Relaxed structures: SiO2

In SiO2, one Si atom in 12 was replaced by Ga, Ge or Ag. All runs used one cell of 36 atoms, in which the atoms and the lattice relaxed.

SiO2 (R-3), relaxed in PBE0:
{"group": "R-3", "cell": {"a": 12.59, "c": 7.375}, "sites": [["O", "18f", 0.0189, 0.7149, 0.779], ["O", "18f", 0.1018, 0.8718, 0.0517], ["Si", "18f", 0.0134, 0.2514, 0.0263]]}

Ga substituting for Si in SiO2 (R-3), 1 in 12, spin-polarized, relaxed in HSE06:
36
Lattice="-0.1418 7.4684 5.1407 6.1396 3.453 -4.9022 -6.233 3.6702 -4.8539" pbc="T T T"
O 3.7 4.845 -5.191
O -4.737 4.801 -5.07
Ga -3.22 3.892 -4.972
Si 4.292 6.337 -5.016
O 0.078 12.175 -4.994
Si 3.078 3.433 -4.736
O -1.845 4.517 -4.057
O 3.406 7.225 -3.986
O -1.876 10.856 -3.839
O 2.477 3.604 -3.254
O -4.277 6.54 -3.154
O 1.529 10.918 -3.174
O -2.551 8.518 -2.83
Si -1.359 4.739 -2.559
O 0.245 4.823 -2.561
Si -1.92 9.956 -2.508
Si 2.958 7.369 -2.442
O 1.734 8.423 -2.344
Si -3.145 7.151 -2.206
Si 1.755 4.514 -2.128
O -1.932 6.133 -1.967
Si 1.156 9.885 -1.99
O 2.523 5.916 -1.911
O -0.448 9.8 -1.868
O -1.862 3.553 -1.575
O 4.162 7.919 -1.51
O -2.938 10.709 -1.489
O -3.854 7.416 -0.783
O 1.807 3.721 -0.739
O 1.768 10.447 -0.615
Si 4.706 8.345 -0.055
Si 1.223 2.621 0.286
Si -4.586 8.262 0.345
O 4.07 9.748 0.415
O -0.359 2.836 0.493
O -3.616 9.564 0.622

Ga substituting for Si in SiO2 (R-3), 1 in 12, spin-polarized, relaxed in PBEsol:
36
Lattice="-0.1091 7.4249 5.0434 6.2221 3.5661 -4.9616 -6.2013 3.6793 -4.846" pbc="T T T"
O 3.871 4.889 -5.271
O 0.233 12.193 -5.236
O -4.646 4.87 -5.057
Si 4.39 6.416 -5.116
Ga -3.195 3.78 -5.019
Si 3.201 3.494 -4.79
O -1.816 4.519 -4.123
O 3.424 7.25 -4.106
O -1.684 10.825 -4.039
O 1.572 10.878 -3.351
O 2.577 3.667 -3.306
O -4.262 6.66 -3.111
O -2.428 8.574 -2.924
Si -1.33 4.719 -2.611
O 0.285 4.789 -2.61
Si 2.989 7.406 -2.551
Si -1.831 10.06 -2.619
O 1.731 8.419 -2.446
Si 1.817 4.542 -2.176
Si -3.044 7.244 -2.228
Si 1.217 9.92 -2.111
O 2.562 5.961 -1.963
O -1.874 6.145 -2.04
O -0.384 9.894 -1.893
O 4.226 7.988 -1.682
O -2.883 10.851 -1.703
O -1.854 3.539 -1.617
O 1.881 3.762 -0.765
O -3.606 7.579 -0.754
O 1.913 10.485 -0.766
Si 4.834 8.352 -0.225
Si 1.266 2.688 0.288
O 4.217 9.752 0.311
Si -4.528 8.312 0.356
O -0.334 2.889 0.459
O -3.785 9.65 0.842

Ga substituting for Si in SiO2 (R-3), 1 in 12, spin-polarized, relaxed in r2SCAN:
36
Lattice="-0.1555 7.4219 5.0644 6.1357 3.4587 -4.8855 -6.138 3.6385 -4.7499" pbc="T T T"
O 3.723 4.813 -5.198
O 0.21 12.05 -5.057
Si 4.268 6.326 -5.035
Ga -3.183 3.838 -4.937
O -4.711 4.767 -4.94
Si 3.153 3.4 -4.673
Si -4.946 6.257 -4.416
O -1.788 4.544 -4.087
O 3.308 7.176 -4.038
O -1.755 10.743 -3.903
O 2.619 3.573 -3.163
O 1.529 10.858 -3.096
O -4.247 6.478 -2.971
O -2.557 8.506 -2.778
Si -1.292 4.705 -2.586
O 0.316 4.705 -2.567
Si 2.917 7.339 -2.48
Si -1.902 9.954 -2.509
O 1.656 8.342 -2.346
Si 1.822 4.467 -2.075
Si -3.049 7.114 -2.115
O -1.793 6.128 -1.977
O 2.551 5.893 -1.874
Si 1.136 9.813 -1.934
O -0.468 9.778 -1.786
O -1.866 3.536 -1.613
O 4.148 7.959 -1.633
O -2.94 10.78 -1.593
O 1.851 3.709 -0.663
O -3.61 7.385 -0.627
O 1.788 10.312 -0.553
Si 4.747 8.304 -0.178
Si -4.475 8.228 0.428
O 4.163 9.701 0.373
O -0.391 2.887 0.495
O -3.614 9.554 0.761

Ga substituting for Si in SiO2 (R-3), 1 in 12, spin-polarized, relaxed in PBE0:
36
Lattice="-0.1447 7.4652 5.1428 6.1372 3.4456 -4.8992 -6.2343 3.668 -4.8515" pbc="T T T"
O 3.693 4.837 -5.186
O -4.737 4.797 -5.074
Ga -3.217 3.894 -4.971
Si 4.29 6.327 -5.012
O 0.073 12.172 -4.985
Si 3.071 3.425 -4.73
O -1.845 4.52 -4.053
O 3.408 7.219 -3.984
O -1.876 10.843 -3.834
O 2.468 3.598 -3.25
O -4.28 6.527 -3.151
O 1.523 10.916 -3.166
O -2.562 8.509 -2.825
Si -1.36 4.738 -2.554
O 0.243 4.825 -2.553
Si -1.924 9.945 -2.503
Si 2.959 7.365 -2.441
O 1.736 8.418 -2.345
Si -3.154 7.142 -2.201
Si 1.752 4.511 -2.124
O -1.938 6.128 -1.957
Si 1.152 9.876 -1.987
O 2.524 5.911 -1.911
O -0.452 9.784 -1.865
O -1.861 3.546 -1.576
O 4.161 7.913 -1.506
O -2.939 10.698 -1.48
O -3.867 7.406 -0.781
O 1.805 3.721 -0.735
O 1.76 10.435 -0.609
Si 4.702 8.338 -0.05
Si 1.222 2.617 0.286
Si -4.591 8.259 0.347
O 4.059 9.736 0.425
O -0.36 2.829 0.492
O -3.613 9.559 0.616

Ge substituting for Si in SiO2 (R-3), 1 in 12, relaxed in PBEsol (doubtful: two programs disagree under PBEsol):
36
Lattice="-0.0179 7.3033 4.7763 6.2752 3.6419 -4.7848 -6.2816 3.6661 -4.7748" pbc="T T T"
O -4.415 5.114 -5.285
O 0.227 12.152 -5.255
O 4.03 4.713 -5.2
Ge -3.261 3.847 -5.019
Si 4.55 6.24 -5.032
Si 3.241 3.459 -4.536
Si 1.674 12.03 -4.534
O -1.881 4.412 -4.13
O 3.511 7.088 -4.124
O -1.557 10.556 -4.135
O 2.693 3.85 -3.066
O -4.274 6.609 -3.062
O 1.548 11.245 -3.136
O -2.237 8.32 -2.928
O 0.251 4.831 -2.759
O 1.947 8.668 -2.77
Si -1.711 9.838 -2.693
Si -1.339 4.589 -2.61
Si 3.03 7.478 -2.63
Si -3.025 7.122 -2.167
Si 1.728 4.728 -2.108
Si 1.305 10.009 -2.13
O -2.022 5.879 -1.902
O 2.339 6.209 -1.906
O -0.288 9.798 -1.913
O -2.81 10.667 -1.838
O -1.633 3.264 -1.721
O 4.294 7.967 -1.746
O -3.561 7.631 -0.73
O 1.973 10.339 -0.697
O 1.646 4.07 -0.638
Si 4.925 8.212 -0.278
Si 1.321 2.766 0.261
O 4.231 9.505 0.415
O -0.275 2.612 0.477
O -4.038 9.86 0.641
